Relaxed structures: Ni3Ga

In Ni3Ga, every Ga atom was replaced by Al, Cd or In. Each began in the structure of Ni3Ga, and the atoms and the lattice relaxed within its symmetry.

Ni3Ga (I4/mmm), relaxed in OFR2 (VASP):
{"group": "I4/mmm", "cell": {"a": 3.609, "c": 6.731}, "sites": [["Ga", "2b", 0, 0, 0.5], ["Ni", "2a", 0, 0, 0], ["Ni", "4d", 0, 0.5, 0.25]]}

Ni3Al (I4/mmm), relaxed in r2SCAN (VASP):
{"group": "I4/mmm", "cell": {"a": 3.63, "c": 6.675}, "sites": [["Al", "2b", 0, 0, 0.5], ["Ni", "2a", 0, 0, 0], ["Ni", "4d", 0, 0.5, 0.25]]}

Ni3Al (I4/mmm), relaxed in OFR2 (VASP):
{"group": "I4/mmm", "cell": {"a": 3.598, "c": 6.757}, "sites": [["Al", "2b", 0, 0, 0.5], ["Ni", "2a", 0, 0, 0], ["Ni", "4d", 0, 0.5, 0.25]]}

Ni3Cd (I4/mmm), spin-polarized, relaxed in r2SCAN (VASP):
{"group": "I4/mmm", "cell": {"a": 3.733, "c": 7.249}, "sites": [["Cd", "2b", 0, 0, 0.5], ["Ni", "2a", 0, 0, 0], ["Ni", "4d", 0, 0.5, 0.25]]}

Ni3Cd (I4/mmm), spin-polarized, relaxed in PBEsol (VASP):
{"group": "I4/mmm", "cell": {"a": 3.694, "c": 7.253}, "sites": [["Cd", "2b", 0, 0, 0.5], ["Ni", "2a", 0, 0, 0], ["Ni", "4d", 0, 0.5, 0.25]]}

Ni3Cd (I4/mmm), spin-polarized, relaxed in OFR2 (VASP):
{"group": "I4/mmm", "cell": {"a": 3.702, "c": 7.236}, "sites": [["Cd", "2b", 0, 0, 0.5], ["Ni", "2a", 0, 0, 0], ["Ni", "4d", 0, 0.5, 0.25]]}

Ni3In (I4/mmm), relaxed in OFR2 (VASP):
{"group": "I4/mmm", "cell": {"a": 3.766, "c": 7.033}, "sites": [["In", "2b", 0, 0, 0.5], ["Ni", "2a", 0, 0, 0], ["Ni", "4d", 0, 0.5, 0.25]]}

Ni3Cd (I4/mmm), held on the lattice of Ni3Ga, spin-polarized, relaxed in r2SCAN (VASP):
{"group": "I4/mmm", "cell": {"a": 3.646, "c": 6.658}, "sites": [["Cd", "2b", 0, 0, 0.5], ["Ni", "2a", 0, 0, 0], ["Ni", "4d", 0, 0.5, 0.25]]}

Ni3Cd (I4/mmm), held on the lattice of Ni3Ga, spin-polarized, relaxed in PBEsol (VASP):
{"group": "I4/mmm", "cell": {"a": 3.617, "c": 6.716}, "sites": [["Cd", "2b", 0, 0, 0.5], ["Ni", "2a", 0, 0, 0], ["Ni", "4d", 0, 0.5, 0.25]]}

Ni3Cd (I4/mmm), held on the lattice of Ni3Ga, spin-polarized, relaxed in OFR2 (VASP):
{"group": "I4/mmm", "cell": {"a": 3.609, "c": 6.731}, "sites": [["Cd", "2b", 0, 0, 0.5], ["Ni", "2a", 0, 0, 0], ["Ni", "4d", 0, 0.5, 0.25]]}
